Relaxed structures: Sn3Ge3N8

One point defect at a time was put into Sn3Ge3N8: Ge interstitial; O interstitial. The perfect cell has 28 atoms. Its lattice was held, and the atoms relaxed.

A neutral Ge interstitial in Sn3Ge3N8 (R3), 28-atom cell, relaxed in PBEsol (VASP):
29
Lattice="0 -5.8064 -4.165 5.0285 -2.9032 4.165 -5.0285 -2.9032 4.165" pbc="T T T"
N 0.777 -6.44 -1.283
Ge 2.39 -6.373 -0.561
Ge -0.789 -3.469 -0.493
Ge -1.748 -7.513 -0.403
Ge -0.394 -5.689 -0.186
N -0.067 -2.576 0.924
N 2.578 -7.392 0.986
N -2.897 -7.418 1.063
Ge 3.638 -4.111 1.58
N -0.154 -5.713 1.812
N 4.682 -5.569 2.078
N -2.642 -1.743 2.141
Sn 1.295 -7.062 2.545
Sn 0.418 -3.752 2.503
Sn -2.09 -6.26 2.597
N 0.124 -8.695 2.894
N 2.358 -4.243 2.938
N -2.787 -4.417 3.048
N 4.909 -2.852 4.071
N -2.345 -7.484 4.205
N 2.456 -6.853 4.204
N -0.437 -3.012 4.169
Sn 0.233 -9.673 4.699
Sn 3.126 -3.539 4.74
Sn -3.668 -3.957 4.986
N -0.011 -5.823 5.205
Ge -0.415 -4.034 5.688
Ge 1.702 -6.29 5.795
N -2.07 -4.411 6.253

A neutral O interstitial in Sn3Ge3N8 (R3), 28-atom cell, relaxed in PBEsol (VASP):
29
Lattice="0 -5.8064 -4.165 5.0285 -2.9032 4.165 -5.0285 -2.9032 4.165" pbc="T T T"
N 0.015 -5.813 -4.128
O -0.551 -6.33 -1.401
N 0.387 -5.406 -0.884
Ge -1.538 -7.6 -0.488
Ge 2.07 -6.157 -0.436
Ge -0.585 -3.833 -0.41
N -2.389 -4.149 0.042
N 2.418 -7.395 0.874
N -2.569 -7.159 0.923
N 0.095 -2.875 0.98
Ge -3.219 -3.41 1.57
Ge -0.565 -9.867 1.671
Ge 3.753 -4.305 1.662
N 0.045 -5.819 2.117
N -2.551 -1.804 2.12
N -2.365 -9.935 2.166
N 4.72 -5.796 2.167
Sn 1.382 -7.242 2.598
Sn -1.828 -6.312 2.611
Sn 0.577 -3.952 2.637
N -2.689 -4.503 2.949
N 0.13 -8.801 3.001
N 2.538 -4.201 3.024
N -2.257 -7.432 4.266
N -0.329 -3.065 4.25
Sn -3.634 -4.266 4.736
Sn 0.471 -9.759 4.781
Sn 3.212 -3.473 4.812
N -0.018 -5.854 5.409
